Relaxed structures: Ca2LuWO6

In Ca2LuWO6, every Ca atom was replaced by Mg or Ba. Each began in the structure of Ca2LuWO6, and the atoms and the lattice relaxed within its symmetry.

Ca2LuWO6 (C2/m), unstable to distortion according to a learned potential, relaxed in PBEsol (VASP):
{"group": "C2/m", "cell": {"a": 9.62, "b": 5.7, "c": 5.636, "beta": 124.54}, "sites": [["Ca", "4i", 0.2475, 0, 0.7206], ["Lu", "2a", 0, 0, 0], ["O", "4i", 0.2324, 0.5, 0.8455], ["O", "8j", 0.0635, 0.2589, 0.3279], ["W", "2d", 0, 0.5, 0.5]]}

Ca2LuWO6 (C2/m), unstable to distortion according to a learned potential, relaxed in r2SCAN (VASP):
{"group": "C2/m", "cell": {"a": 9.672, "b": 5.723, "c": 5.669, "beta": 124.63}, "sites": [["Ca", "4i", 0.2473, 0, 0.7216], ["Lu", "2a", 0, 0, 0], ["O", "4i", 0.2318, 0.5, 0.843], ["O", "8j", 0.0623, 0.2592, 0.3269], ["W", "2d", 0, 0.5, 0.5]]}

Mg2LuWO6 (C2/m), relaxed in r2SCAN (VASP):
{"group": "C2/m", "cell": {"a": 9.373, "b": 5.714, "c": 5.219, "beta": 123.32}, "sites": [["Lu", "2a", 0, 0, 0], ["Mg", "4i", 0.2468, 0.5, 0.3068], ["O", "4i", 0.2228, 0.5, 0.898], ["O", "8j", 0.0898, 0.2573, 0.3561], ["W", "2d", 0, 0.5, 0.5]]}

Ba2LuWO6 (Fm-3m), relaxed in PBEsol (VASP):
{"group": "Fm-3m", "cell": {"a": 8.291}, "sites": [["Ba", "8c", 0.25, 0.25, 0.25], ["Lu", "4a", 0, 0, 0], ["O", "24e", 0, 0, 0.263], ["W", "4b", 0, 0, 0.5]]}

Ba2LuWO6 (Fm-3m), relaxed in r2SCAN (VASP):
{"group": "Fm-3m", "cell": {"a": 8.341}, "sites": [["Ba", "8c", 0.25, 0.25, 0.25], ["Lu", "4a", 0, 0, 0], ["O", "24e", 0, 0, 0.2635], ["W", "4b", 0, 0, 0.5]]}

Ba2LuWO6 (C2/m), held on the lattice of Ca2LuWO6, relaxed in PBEsol (VASP):
{"group": "C2/m", "cell": {"a": 9.62, "b": 5.7, "c": 5.636, "beta": 124.55}, "sites": [["Ba", "4i", 0.2496, 0, 0.7491], ["Lu", "2a", 0, 0, 0], ["O", "4i", 0.2393, 0.5, 0.7581], ["O", "8j", 0.0106, 0.2609, 0.271], ["W", "2d", 0, 0.5, 0.5]]}
